Nb2MoO8 (Cm)

Nb2MoO8 was derived from V2MoO8 (Cm) by replacing V by Nb.

How was it computed?
The geometry is from r2SCAN (our DFT code, 500 eV cutoff) under symmetry constraints. Values from the hybrid HSE06 (our DFT code) and PBEsol (our DFT code) follow a separate relaxation.

Computing times, on virtual CPUs of a shared AMD EPYC server
Method | k-points | One run
r2SCAN (our DFT code) | 7×7×7 | 2.3 min on 1 CPU
PBEsol (our DFT code) | 7×7×7 | 93 s on 1 CPU
r2SCAN+rVV10 (VASP) | 7×7×7 | not given
mBEEF (VASP) | 7×7×7 | not given
HSE06 (our DFT code) | 4×4×4 | 72 s on 2 CPUs
One run is the wall time to compute the 11-atom cell from scratch, at fixed geometry with those k-points, plus any analysis of its bands, orbitals and charges, which differs between methods. Semilocal runs correct the energies, forces and stresses of HSE06 (our DFT code) for a coarse k-mesh, and a single run's time leaves them out.

A machine-learned potential finds that this structure, once disturbed, distorts and gains at least 9 meV per atom. The HSE06 k-mesh is coarse, which can put its gap about 0.05 eV off.

What does the calculation predict?
Property | r2SCAN | HSE06 | PBEsol
Band gap (eV) | 1.69 | 2.72 | 1.32
Formation energy (eV/atom) | −2.573 | −2.418 | −2.430
Volume per atom (Å³) | 14.03 | 13.91 | 13.90
Harmonic-mean electron mass (m_e) | 1.235 | n/a | 1.055
Harmonic-mean hole mass (m_e) | 2.03 | n/a | 2.07

In r2SCAN the gap is indirect; the valence edge is mainly O p; the conduction edge is mainly Mo d and Nb d.

What is known of its stability?
At 0 K, r2SCAN finds it unstable, with imaginary vibration at the zone centre (down to 304i cm⁻¹).

Where are the atoms?
{"space_group": "Cm (No. 8)", "abc_angstrom": [20.452, 3.776, 3.998], "angles": [90, 90.46, 90], "sites": [["O", "2a", 0.0056, 0, 0.5908], ["O", "2a", 0.0982, 0, 0.1025], ["O", "2a", 0.1894, 0, 0.6159], ["O", "2a", 0.2808, 0, 0.1123], ["O", "2a", 0.3742, 0, 0.6142], ["O", "2a", 0.4801, 0, 0.0996], ["O", "2a", 0.6895, 0, 0.1264], ["O", "2a", 0.8994, 0, 0.1054], ["Nb", "2a", 0.0061, 0, 0.0347], ["Nb", "2a", 0.373, 0, 0.1699], ["Mo", "2a", 0.1893, 0, 0.1898]]}